Relaxed structures: Sr2GaTaO6

In Sr2GaTaO6, one O atom in 18 was replaced by P or S. All runs used one cell of 30 atoms, in which the atoms and the lattice relaxed.

Sr2GaTaO6 (Fm-3m), relaxed in HSE06:
{"group": "Fm-3m", "cell": {"a": 7.888}, "sites": [["Ga", "4a", 0, 0, 0], ["O", "24e", 0, 0, 0.2502], ["Sr", "8c", 0.25, 0.25, 0.25], ["Ta", "4b", 0, 0, 0.5]]}

Sr2GaTaO6 (Fm-3m), relaxed in r2SCAN+rVV10:
{"group": "Fm-3m", "cell": {"a": 7.87}, "sites": [["Ga", "4a", 0, 0, 0], ["O", "24e", 0, 0, 0.2496], ["Sr", "8c", 0.25, 0.25, 0.25], ["Ta", "4b", 0, 0, 0.5]]}

P substituting for O in Sr2GaTaO6 (Fm-3m), 1 in 18, spin-polarized, relaxed in HSE06 (doubtful: the cell's symmetry or starting geometry may have kept it from a lower structure):
{"group": "Fmm2", "cell": {"a": 7.771, "b": 23.632, "c": 8.636}, "sites": [["Ga", "4a", 0, 0, 0.6328], ["Ga", "8c", 0, 0.1679, 0.2004], ["O", "4a", 0, 0, 0.4104], ["O", "8c", 0, 0.0848, 0.2017], ["O", "8c", 0, 0.0873, 0.6256], ["O", "8c", 0, 0.1638, 0.8906], ["O", "8c", 0, 0.1753, 0.4211], ["O", "8c", 0, 0.2489, 0.1576], ["O", "8d", 0.2438, 0, 0.1377], ["O", "16e", 0.2453, 0.1674, 0.1574], ["P", "4a", 0, 0, 0.8968], ["Sr", "8b", 0.25, 0.25, 0.4454], ["Sr", "16e", 0.2425, 0.0911, 0.4348], ["Ta", "4a", 0, 0, 0.1868], ["Ta", "8c", 0, 0.168, 0.6719]]}

P substituting for O in Sr2GaTaO6 (Fm-3m), 1 in 18, spin-polarized, relaxed in r2SCAN (doubtful: the cell's symmetry or starting geometry may have kept it from a lower structure):
{"group": "Fmm2", "cell": {"a": 7.808, "b": 23.678, "c": 8.536}, "sites": [["Ga", "4a", 0, 0, 0.6335], ["Ga", "8c", 0, 0.1678, 0.1958], ["O", "4a", 0, 0, 0.4117], ["O", "8c", 0, 0.0851, 0.2006], ["O", "8c", 0, 0.0873, 0.6279], ["O", "8c", 0, 0.1641, 0.8962], ["O", "8c", 0, 0.175, 0.4213], ["O", "8c", 0, 0.2487, 0.1596], ["O", "8d", 0.2444, 0, 0.1396], ["O", "16e", 0.2459, 0.1676, 0.1608], ["P", "4a", 0, 0, 0.8969], ["Sr", "8b", 0.25, 0.25, 0.4389], ["Sr", "16e", 0.2419, 0.0912, 0.4313], ["Ta", "4a", 0, 0, 0.1855], ["Ta", "8c", 0, 0.1681, 0.6721]]}

P substituting for O in Sr2GaTaO6 (Fm-3m), 1 in 18, spin-polarized, relaxed in r2SCAN+rVV10 (doubtful: the cell's symmetry or starting geometry may have kept it from a lower structure):
{"group": "Fmm2", "cell": {"a": 7.809, "b": 23.64, "c": 8.435}, "sites": [["Ga", "4a", 0, 0, 0.6334], ["Ga", "8c", 0, 0.1676, 0.1912], ["O", "4a", 0, 0, 0.4123], ["O", "8c", 0, 0.0852, 0.1997], ["O", "8c", 0, 0.0872, 0.6295], ["O", "8c", 0, 0.1643, 0.9011], ["O", "8c", 0, 0.1748, 0.4218], ["O", "8c", 0, 0.2486, 0.1616], ["O", "8d", 0.2446, 0, 0.1402], ["O", "16e", 0.2465, 0.1677, 0.1634], ["P", "4a", 0, 0, 0.8967], ["Sr", "8b", 0.25, 0.25, 0.4341], ["Sr", "16e", 0.2418, 0.0913, 0.4292], ["Ta", "4a", 0, 0, 0.1845], ["Ta", "8c", 0, 0.1682, 0.672]]}

S substituting for O in Sr2GaTaO6 (Fm-3m), 1 in 18, relaxed in HSE06 (doubtful: the cell's symmetry or starting geometry may have kept it from a lower structure):
{"group": "Fmm2", "cell": {"a": 7.769, "b": 23.432, "c": 8.646}, "sites": [["Ga", "4a", 0, 0, 0.6377], ["Ga", "8c", 0, 0.1677, 0.1995], ["O", "4a", 0, 0, 0.4105], ["O", "8c", 0, 0.0847, 0.1909], ["O", "8c", 0, 0.0854, 0.6291], ["O", "8c", 0, 0.1634, 0.8893], ["O", "8c", 0, 0.1736, 0.42], ["O", "8c", 0, 0.2489, 0.1563], ["O", "8d", 0.2453, 0, 0.1464], ["O", "16e", 0.2458, 0.1671, 0.156], ["S", "4a", 0, 0, 0.8997], ["Sr", "8b", 0.25, 0.25, 0.4445], ["Sr", "16e", 0.2457, 0.0885, 0.4363], ["Ta", "4a", 0, 0, 0.189], ["Ta", "8c", 0, 0.1673, 0.671]]}

S substituting for O in Sr2GaTaO6 (Fm-3m), 1 in 18, relaxed in PBEsol (doubtful: the cell's symmetry or starting geometry may have kept it from a lower structure):
{"group": "Fmm2", "cell": {"a": 7.788, "b": 23.442, "c": 8.508}, "sites": [["Ga", "4a", 0, 0, 0.6377], ["Ga", "8c", 0, 0.1675, 0.1941], ["O", "4a", 0, 0, 0.4118], ["O", "8c", 0, 0.0848, 0.1899], ["O", "8c", 0, 0.0853, 0.6307], ["O", "8c", 0, 0.1635, 0.8964], ["O", "8c", 0, 0.1734, 0.4207], ["O", "8c", 0, 0.2488, 0.1574], ["O", "8d", 0.2457, 0, 0.1463], ["O", "16e", 0.2465, 0.1672, 0.1582], ["S", "4a", 0, 0, 0.8993], ["Sr", "8b", 0.25, 0.25, 0.4411], ["Sr", "16e", 0.2453, 0.0885, 0.4339], ["Ta", "4a", 0, 0, 0.1872], ["Ta", "8c", 0, 0.1674, 0.6713]]}

S substituting for O in Sr2GaTaO6 (Fm-3m), 1 in 18, relaxed in r2SCAN (doubtful: the cell's symmetry or starting geometry may have kept it from a lower structure):
{"group": "Fmm2", "cell": {"a": 7.806, "b": 23.488, "c": 8.533}, "sites": [["Ga", "4a", 0, 0, 0.6383], ["Ga", "8c", 0, 0.1676, 0.1944], ["O", "4a", 0, 0, 0.4125], ["O", "8c", 0, 0.0849, 0.1906], ["O", "8c", 0, 0.0854, 0.6319], ["O", "8c", 0, 0.1638, 0.8951], ["O", "8c", 0, 0.1732, 0.4203], ["O", "8c", 0, 0.2488, 0.1586], ["O", "8d", 0.2459, 0, 0.1492], ["O", "16e", 0.2463, 0.1672, 0.1594], ["S", "4a", 0, 0, 0.9004], ["Sr", "8b", 0.25, 0.25, 0.4374], ["Sr", "16e", 0.2449, 0.0886, 0.4315], ["Ta", "4a", 0, 0, 0.1879], ["Ta", "8c", 0, 0.1674, 0.671]]}

S substituting for O in Sr2GaTaO6 (Fm-3m), 1 in 18, relaxed in r2SCAN+rVV10 (doubtful: the cell's symmetry or starting geometry may have kept it from a lower structure):
{"group": "Fmm2", "cell": {"a": 7.81, "b": 23.464, "c": 8.42}, "sites": [["Ga", "4a", 0, 0, 0.6386], ["Ga", "8c", 0, 0.1674, 0.1891], ["O", "4a", 0, 0, 0.4138], ["O", "8c", 0, 0.0849, 0.1902], ["O", "8c", 0, 0.0853, 0.634], ["O", "8c", 0, 0.164, 0.9003], ["O", "8c", 0, 0.1729, 0.4208], ["O", "8c", 0, 0.2488, 0.1608], ["O", "8d", 0.2461, 0, 0.1511], ["O", "16e", 0.2469, 0.1673, 0.1622], ["S", "4a", 0, 0, 0.9008], ["Sr", "8b", 0.25, 0.25, 0.432], ["Sr", "16e", 0.2445, 0.0886, 0.4284], ["Ta", "4a", 0, 0, 0.187], ["Ta", "8c", 0, 0.1675, 0.6706]]}
